Relaxed structures: Hf3Al2B4

A uniaxial stress strained Hf3Al2B4 along [1-100]. Positive strain is tensile. Indices refer to the conventional cell of the ordered crystal (R32). The atoms and the rest of the lattice relaxed, so that the only stress is the imposed one.

Hf3Al2B4 (R32), relaxed in LDA (VASP):
{"group": "R32", "cell": {"a": 5.938, "c": 10.575}, "sites": [["Al", "6c", 0, 0, 0.1556], ["B", "3b", 0, 0, 0.5], ["B", "9e", 0, 0.2977, 0.5], ["Hf", "9d", 0, 0.6453, 0]]}

Hf3Al2B4 (R32), relaxed in BEEF-vdW (VASP):
{"group": "R32", "cell": {"a": 6.003, "c": 10.81}, "sites": [["Al", "6c", 0, 0, 0.1562], ["B", "3b", 0, 0, 0.5], ["B", "9e", 0, 0.2974, 0.5], ["Hf", "9d", 0, 0.6457, 0]]}

Hf3Al2B4 (R32), relaxed in r2SCAN+SOC (our DFT code):
{"group": "R32", "cell": {"a": 5.991, "c": 10.753}, "sites": [["Al", "6c", 0, 0, 0.1565], ["B", "3b", 0, 0, 0.5], ["B", "9e", 0, 0.2977, 0.5], ["Hf", "9d", 0, 0.6465, 0]]}

Hf3Al2B4 (R32), relaxed in HISS (our DFT code):
{"group": "R32", "cell": {"a": 5.961, "c": 10.757}, "sites": [["Al", "6c", 0, 0, 0.1567], ["B", "3b", 0, 0, 0.5], ["B", "9e", 0, 0.2988, 0.5], ["Hf", "9d", 0, 0.6469, 0]]}

Hf3Al2B4 (R32), -1.6% uniaxial strain along [1-100], relaxed in r2SCAN (our DFT code):
{"group": "C2", "cell": {"a": 7.977, "b": 6.022, "c": 4.952, "beta": 111.31}, "sites": [["Al", "4c", 0.1555, 0.6671, 0.3402], ["B", "2a", 0, 0.1652, 0], ["B", "2a", 0, 0.4609, 0], ["B", "4c", 0.1491, 0.0167, 0.3], ["Hf", "2b", 0, 0.3147, 0.5], ["Hf", "4c", 0.177, 0.8458, 0.8507]]}

Hf3Al2B4 (R32), -1.6% uniaxial strain along [1-100], relaxed in PBEsol (our DFT code):
{"group": "C2", "cell": {"a": 7.907, "b": 6.009, "c": 4.919, "beta": 110.89}, "sites": [["Al", "4c", 0.1547, 0.6671, 0.341], ["B", "2a", 0, 0.1653, 0], ["B", "2a", 0, 0.4608, 0], ["B", "4c", 0.1491, 0.0167, 0.3001], ["Hf", "2b", 0, 0.3135, 0.5], ["Hf", "4c", 0.1775, 0.8464, 0.8518]]}

Hf3Al2B4 (R32), -1.6% uniaxial strain along [1-100], relaxed in LDA (VASP):
{"group": "C2", "cell": {"a": 7.85, "b": 5.968, "c": 4.884, "beta": 110.86}, "sites": [["Al", "4c", 0.1546, 0.6671, 0.3412], ["B", "2a", 0, 0.1653, 0], ["B", "2a", 0, 0.4609, 0], ["B", "4c", 0.1491, 0.0167, 0.3001], ["Hf", "2b", 0, 0.3135, 0.5], ["Hf", "4c", 0.1775, 0.8463, 0.8519]]}

Hf3Al2B4 (R32), -1.6% uniaxial strain along [1-100], relaxed in BEEF-vdW (VASP):
{"group": "C2", "cell": {"a": 8.007, "b": 6.033, "c": 4.966, "beta": 111.42}, "sites": [["Al", "4c", 0.1552, 0.6671, 0.3405], ["B", "2a", 0, 0.1652, 0], ["B", "2a", 0, 0.4605, 0], ["B", "4c", 0.1489, 0.0169, 0.2997], ["Hf", "2b", 0, 0.3139, 0.5], ["Hf", "4c", 0.1774, 0.8462, 0.8515]]}

Hf3Al2B4 (R32), -1.6% uniaxial strain along [1-100], relaxed in r2SCAN+SOC (our DFT code):
{"group": "C2", "cell": {"a": 7.968, "b": 6.021, "c": 4.948, "beta": 111.25}, "sites": [["Al", "4c", 0.1554, 0.6672, 0.3403], ["B", "2a", 0, 0.1651, 0], ["B", "2a", 0, 0.4609, 0], ["B", "4c", 0.1491, 0.0167, 0.3], ["Hf", "2b", 0, 0.3147, 0.5], ["Hf", "4c", 0.177, 0.8458, 0.8507]]}

Hf3Al2B4 (R32), -1.6% uniaxial strain along [1-100], relaxed in HSE06 (our DFT code):
{"group": "C2", "cell": {"a": 7.985, "b": 6.013, "c": 4.953, "beta": 111.46}, "sites": [["Al", "4c", 0.1557, 0.6671, 0.3404], ["B", "2a", 0, 0.1653, 0], ["B", "2a", 0, 0.4614, 0], ["B", "4c", 0.1492, 0.0165, 0.3003], ["Hf", "2b", 0, 0.3147, 0.5], ["Hf", "4c", 0.1769, 0.8457, 0.8507]]}

Hf3Al2B4 (R32), -1.6% uniaxial strain along [1-100], relaxed in HISS (our DFT code):
{"group": "C2", "cell": {"a": 7.961, "b": 5.989, "c": 4.937, "beta": 111.5}, "sites": [["Al", "4c", 0.1558, 0.6671, 0.3404], ["B", "2a", 0, 0.1653, 0], ["B", "2a", 0, 0.4622, 0], ["B", "4c", 0.1495, 0.0162, 0.3008], ["Hf", "2b", 0, 0.3151, 0.5], ["Hf", "4c", 0.1768, 0.8454, 0.8504]]}

Hf3Al2B4 (R32), -0.8% uniaxial strain along [1-100], relaxed in r2SCAN (our DFT code):
{"group": "C2", "cell": {"a": 7.973, "b": 6.006, "c": 4.968, "beta": 110.82}, "sites": [["Al", "4c", 0.1561, 0.6669, 0.3419], ["B", "2a", 0, 0.1659, 0], ["B", "2a", 0, 0.4627, 0], ["B", "4c", 0.149, 0.0173, 0.2989], ["Hf", "2b", 0, 0.3139, 0.5], ["Hf", "4c", 0.1769, 0.8446, 0.8521]]}

Hf3Al2B4 (R32), -0.8% uniaxial strain along [1-100], relaxed in PBEsol (our DFT code):
{"group": "C2", "cell": {"a": 7.902, "b": 5.993, "c": 4.936, "beta": 110.39}, "sites": [["Al", "4c", 0.1552, 0.6669, 0.3427], ["B", "2a", 0, 0.166, 0], ["B", "2a", 0, 0.4627, 0], ["B", "4c", 0.1489, 0.0173, 0.2989], ["Hf", "2b", 0, 0.3128, 0.5], ["Hf", "4c", 0.1774, 0.8451, 0.8532]]}

Hf3Al2B4 (R32), -0.8% uniaxial strain along [1-100], relaxed in LDA (VASP):
{"group": "C2", "cell": {"a": 7.845, "b": 5.953, "c": 4.901, "beta": 110.36}, "sites": [["Al", "4c", 0.1551, 0.6669, 0.3428], ["B", "2a", 0, 0.166, 0], ["B", "2a", 0, 0.4627, 0], ["B", "4c", 0.149, 0.0172, 0.2989], ["Hf", "2b", 0, 0.3127, 0.5], ["Hf", "4c", 0.1774, 0.8451, 0.8533]]}

Hf3Al2B4 (R32), -0.8% uniaxial strain along [1-100], relaxed in BEEF-vdW (VASP):
{"group": "C2", "cell": {"a": 8.002, "b": 6.017, "c": 4.983, "beta": 110.92}, "sites": [["Al", "4c", 0.1558, 0.6669, 0.3422], ["B", "2a", 0, 0.1659, 0], ["B", "2a", 0, 0.4623, 0], ["B", "4c", 0.1488, 0.0174, 0.2985], ["Hf", "2b", 0, 0.3131, 0.5], ["Hf", "4c", 0.1772, 0.845, 0.8529]]}

Hf3Al2B4 (R32), -0.8% uniaxial strain along [1-100], relaxed in r2SCAN+SOC (our DFT code):
{"group": "C2", "cell": {"a": 7.964, "b": 6.005, "c": 4.965, "beta": 110.76}, "sites": [["Al", "4c", 0.156, 0.6669, 0.342], ["B", "2a", 0, 0.1659, 0], ["B", "2a", 0, 0.4627, 0], ["B", "4c", 0.149, 0.0173, 0.2989], ["Hf", "2b", 0, 0.3139, 0.5], ["Hf", "4c", 0.1769, 0.8446, 0.8521]]}

Hf3Al2B4 (R32), -0.8% uniaxial strain along [1-100], relaxed in HSE06 (our DFT code):
{"group": "C2", "cell": {"a": 7.982, "b": 5.998, "c": 4.969, "beta": 110.97}, "sites": [["Al", "4c", 0.1562, 0.6669, 0.3419], ["B", "2a", 0, 0.166, 0], ["B", "2a", 0, 0.4631, 0], ["B", "4c", 0.1491, 0.017, 0.2992], ["Hf", "2b", 0, 0.314, 0.5], ["Hf", "4c", 0.1768, 0.8445, 0.8521]]}

Hf3Al2B4 (R32), -0.8% uniaxial strain along [1-100], relaxed in HISS (our DFT code):
{"group": "C2", "cell": {"a": 7.958, "b": 5.975, "c": 4.953, "beta": 111.02}, "sites": [["Al", "4c", 0.1562, 0.6669, 0.3419], ["B", "2a", 0, 0.166, 0], ["B", "2a", 0, 0.4638, 0], ["B", "4c", 0.1494, 0.0168, 0.2998], ["Hf", "2b", 0, 0.3144, 0.5], ["Hf", "4c", 0.1766, 0.8443, 0.8517]]}

Hf3Al2B4 (R32), +0.8% uniaxial strain along [1-100], relaxed in r2SCAN (our DFT code):
{"group": "C2", "cell": {"a": 7.965, "b": 5.978, "c": 5.002, "beta": 109.84}, "sites": [["Al", "4c", 0.157, 0.6665, 0.3449], ["B", "2a", 0, 0.1674, 0], ["B", "2a", 0, 0.466, 0], ["B", "4c", 0.1488, 0.0183, 0.2966], ["Hf", "2b", 0, 0.3123, 0.5], ["Hf", "4c", 0.1767, 0.8424, 0.855]]}

Hf3Al2B4 (R32), +0.8% uniaxial strain along [1-100], relaxed in PBEsol (our DFT code):
{"group": "C2", "cell": {"a": 7.892, "b": 5.965, "c": 4.97, "beta": 109.41}, "sites": [["Al", "4c", 0.1561, 0.6665, 0.3458], ["B", "2a", 0, 0.1673, 0], ["B", "2a", 0, 0.466, 0], ["B", "4c", 0.1488, 0.0183, 0.2965], ["Hf", "2b", 0, 0.3112, 0.5], ["Hf", "4c", 0.1773, 0.8429, 0.8561]]}

Hf3Al2B4 (R32), +0.8% uniaxial strain along [1-100], relaxed in LDA (VASP):
{"group": "C2", "cell": {"a": 7.835, "b": 5.925, "c": 4.935, "beta": 109.37}, "sites": [["Al", "4c", 0.1561, 0.6665, 0.3458], ["B", "2a", 0, 0.1673, 0], ["B", "2a", 0, 0.466, 0], ["B", "4c", 0.1488, 0.0183, 0.2966], ["Hf", "2b", 0, 0.3113, 0.5], ["Hf", "4c", 0.1773, 0.8429, 0.8561]]}

Hf3Al2B4 (R32), +0.8% uniaxial strain along [1-100], relaxed in BEEF-vdW (VASP):
{"group": "C2", "cell": {"a": 7.992, "b": 5.989, "c": 5.017, "beta": 109.94}, "sites": [["Al", "4c", 0.1566, 0.6665, 0.3453], ["B", "2a", 0, 0.1674, 0], ["B", "2a", 0, 0.4656, 0], ["B", "4c", 0.1486, 0.0185, 0.2963], ["Hf", "2b", 0, 0.3115, 0.5], ["Hf", "4c", 0.1771, 0.8428, 0.8558]]}

Hf3Al2B4 (R32), +0.8% uniaxial strain along [1-100], relaxed in r2SCAN+SOC (our DFT code):
{"group": "C2", "cell": {"a": 7.956, "b": 5.978, "c": 4.998, "beta": 109.78}, "sites": [["Al", "4c", 0.1569, 0.6665, 0.345], ["B", "2a", 0, 0.1674, 0], ["B", "2a", 0, 0.4659, 0], ["B", "4c", 0.1488, 0.0183, 0.2966], ["Hf", "2b", 0, 0.3123, 0.5], ["Hf", "4c", 0.1767, 0.8424, 0.855]]}

Hf3Al2B4 (R32), +0.8% uniaxial strain along [1-100], relaxed in HSE06 (our DFT code):
{"group": "C2", "cell": {"a": 7.976, "b": 5.97, "c": 5.004, "beta": 110.01}, "sites": [["Al", "4c", 0.157, 0.6665, 0.3448], ["B", "2a", 0, 0.1673, 0], ["B", "2a", 0, 0.4663, 0], ["B", "4c", 0.149, 0.0181, 0.2971], ["Hf", "2b", 0, 0.3124, 0.5], ["Hf", "4c", 0.1767, 0.8423, 0.8548]]}

Hf3Al2B4 (R32), +0.8% uniaxial strain along [1-100], relaxed in HISS (our DFT code):
{"group": "C2", "cell": {"a": 7.952, "b": 5.948, "c": 4.988, "beta": 110.06}, "sites": [["Al", "4c", 0.1571, 0.6665, 0.3447], ["B", "2a", 0, 0.1673, 0], ["B", "2a", 0, 0.4669, 0], ["B", "4c", 0.1493, 0.0178, 0.2977], ["Hf", "2b", 0, 0.3128, 0.5], ["Hf", "4c", 0.1765, 0.8422, 0.8544]]}

Hf3Al2B4 (R32), +1.6% uniaxial strain along [1-100], relaxed in r2SCAN (our DFT code):
{"group": "C2", "cell": {"a": 7.96, "b": 5.966, "c": 5.019, "beta": 109.35}, "sites": [["Al", "4c", 0.1573, 0.6663, 0.3463], ["B", "2a", 0, 0.1681, 0], ["B", "2a", 0, 0.4674, 0], ["B", "4c", 0.1487, 0.0188, 0.2955], ["Hf", "2b", 0, 0.3115, 0.5], ["Hf", "4c", 0.1767, 0.8414, 0.8565]]}

Hf3Al2B4 (R32), +1.6% uniaxial strain along [1-100], relaxed in PBEsol (our DFT code):
{"group": "C2", "cell": {"a": 7.888, "b": 5.952, "c": 4.988, "beta": 108.92}, "sites": [["Al", "4c", 0.1565, 0.6663, 0.3472], ["B", "2a", 0, 0.168, 0], ["B", "2a", 0, 0.4675, 0], ["B", "4c", 0.1487, 0.0189, 0.2954], ["Hf", "2b", 0, 0.3105, 0.5], ["Hf", "4c", 0.1773, 0.8419, 0.8576]]}

Hf3Al2B4 (R32), +1.6% uniaxial strain along [1-100], relaxed in LDA (VASP):
{"group": "C2", "cell": {"a": 7.831, "b": 5.912, "c": 4.952, "beta": 108.89}, "sites": [["Al", "4c", 0.1564, 0.6663, 0.3472], ["B", "2a", 0, 0.1679, 0], ["B", "2a", 0, 0.4675, 0], ["B", "4c", 0.1487, 0.0188, 0.2954], ["Hf", "2b", 0, 0.3105, 0.5], ["Hf", "4c", 0.1773, 0.8419, 0.8575]]}

Hf3Al2B4 (R32), +1.6% uniaxial strain along [1-100], relaxed in BEEF-vdW (VASP):
{"group": "C2", "cell": {"a": 7.986, "b": 5.977, "c": 5.034, "beta": 109.45}, "sites": [["Al", "4c", 0.157, 0.6663, 0.3467], ["B", "2a", 0, 0.168, 0], ["B", "2a", 0, 0.4671, 0], ["B", "4c", 0.1486, 0.019, 0.2951], ["Hf", "2b", 0, 0.3107, 0.5], ["Hf", "4c", 0.1771, 0.8418, 0.8573]]}

Hf3Al2B4 (R32), +1.6% uniaxial strain along [1-100], relaxed in r2SCAN+SOC (our DFT code):
{"group": "C2", "cell": {"a": 7.952, "b": 5.966, "c": 5.015, "beta": 109.29}, "sites": [["Al", "4c", 0.1572, 0.6663, 0.3464], ["B", "2a", 0, 0.1681, 0], ["B", "2a", 0, 0.4674, 0], ["B", "4c", 0.1487, 0.0188, 0.2955], ["Hf", "2b", 0, 0.3115, 0.5], ["Hf", "4c", 0.1767, 0.8414, 0.8565]]}

Hf3Al2B4 (R32), +1.6% uniaxial strain along [1-100], relaxed in HSE06 (our DFT code):
{"group": "C2", "cell": {"a": 7.973, "b": 5.958, "c": 5.022, "beta": 109.54}, "sites": [["Al", "4c", 0.1574, 0.6663, 0.3461], ["B", "2a", 0, 0.168, 0], ["B", "2a", 0, 0.4677, 0], ["B", "4c", 0.149, 0.0187, 0.296], ["Hf", "2b", 0, 0.3116, 0.5], ["Hf", "4c", 0.1767, 0.8413, 0.8563]]}

Hf3Al2B4 (R32), +1.6% uniaxial strain along [1-100], relaxed in HISS (our DFT code):
{"group": "C2", "cell": {"a": 7.95, "b": 5.937, "c": 5.006, "beta": 109.59}, "sites": [["Al", "4c", 0.1574, 0.6663, 0.3459], ["B", "2a", 0, 0.1679, 0], ["B", "2a", 0, 0.4682, 0], ["B", "4c", 0.1493, 0.0183, 0.2967], ["Hf", "2b", 0, 0.312, 0.5], ["Hf", "4c", 0.1765, 0.8412, 0.8558]]}

Hf3Al2B4 (R32), +1.6% uniaxial strain along [1-100], other dimensions held, relaxed in r2SCAN (our DFT code):
{"group": "C2", "cell": {"a": 7.993, "b": 5.992, "c": 5.024, "beta": 109.51}, "sites": [["Al", "4c", 0.1572, 0.6663, 0.3457], ["B", "2a", 0, 0.1678, 0], ["B", "2a", 0, 0.4664, 0], ["B", "4c", 0.1485, 0.0187, 0.2958], ["Hf", "2b", 0, 0.3115, 0.5], ["Hf", "4c", 0.1768, 0.842, 0.856]]}

Hf3Al2B4 (R32), +1.6% uniaxial strain along [1-100], other dimensions held, relaxed in PBEsol (our DFT code):
{"group": "C2", "cell": {"a": 7.921, "b": 5.979, "c": 4.991, "beta": 109.08}, "sites": [["Al", "4c", 0.1563, 0.6663, 0.3465], ["B", "2a", 0, 0.1677, 0], ["B", "2a", 0, 0.4664, 0], ["B", "4c", 0.1485, 0.0188, 0.2957], ["Hf", "2b", 0, 0.3104, 0.5], ["Hf", "4c", 0.1774, 0.8426, 0.8571]]}

Hf3Al2B4 (R32), +1.6% uniaxial strain along [1-100], other dimensions held, relaxed in LDA (VASP):
{"group": "C2", "cell": {"a": 7.864, "b": 5.938, "c": 4.956, "beta": 109.05}, "sites": [["Al", "4c", 0.1563, 0.6664, 0.3466], ["B", "2a", 0, 0.1677, 0], ["B", "2a", 0, 0.4664, 0], ["B", "4c", 0.1485, 0.0188, 0.2957], ["Hf", "2b", 0, 0.3105, 0.5], ["Hf", "4c", 0.1773, 0.8426, 0.857]]}

Hf3Al2B4 (R32), +1.6% uniaxial strain along [1-100], other dimensions held, relaxed in BEEF-vdW (VASP):
{"group": "C2", "cell": {"a": 8.021, "b": 6.003, "c": 5.038, "beta": 109.62}, "sites": [["Al", "4c", 0.1568, 0.6664, 0.346], ["B", "2a", 0, 0.1678, 0], ["B", "2a", 0, 0.4661, 0], ["B", "4c", 0.1483, 0.019, 0.2954], ["Hf", "2b", 0, 0.3107, 0.5], ["Hf", "4c", 0.1772, 0.8424, 0.8568]]}

Hf3Al2B4 (R32), +1.6% uniaxial strain along [1-100], other dimensions held, relaxed in r2SCAN+SOC (our DFT code):
{"group": "C2", "cell": {"a": 7.984, "b": 5.991, "c": 5.02, "beta": 109.45}, "sites": [["Al", "4c", 0.1571, 0.6663, 0.3458], ["B", "2a", 0, 0.1679, 0], ["B", "2a", 0, 0.4664, 0], ["B", "4c", 0.1485, 0.0187, 0.2957], ["Hf", "2b", 0, 0.3115, 0.5], ["Hf", "4c", 0.1768, 0.8421, 0.856]]}

Hf3Al2B4 (R32), +1.6% uniaxial strain along [1-100], other dimensions held, relaxed in HSE06 (our DFT code):
{"group": "C2", "cell": {"a": 8.003, "b": 5.984, "c": 5.025, "beta": 109.68}, "sites": [["Al", "4c", 0.1572, 0.6664, 0.3455], ["B", "2a", 0, 0.1677, 0], ["B", "2a", 0, 0.4668, 0], ["B", "4c", 0.1488, 0.0186, 0.2963], ["Hf", "2b", 0, 0.3116, 0.5], ["Hf", "4c", 0.1767, 0.842, 0.8558]]}

Hf3Al2B4 (R32), +1.6% uniaxial strain along [1-100], other dimensions held, relaxed in HISS (our DFT code):
{"group": "C2", "cell": {"a": 7.979, "b": 5.961, "c": 5.009, "beta": 109.72}, "sites": [["Al", "4c", 0.1572, 0.6664, 0.3454], ["B", "2a", 0, 0.1677, 0], ["B", "2a", 0, 0.4674, 0], ["B", "4c", 0.1491, 0.0183, 0.297], ["Hf", "2b", 0, 0.312, 0.5], ["Hf", "4c", 0.1765, 0.8418, 0.8554]]}
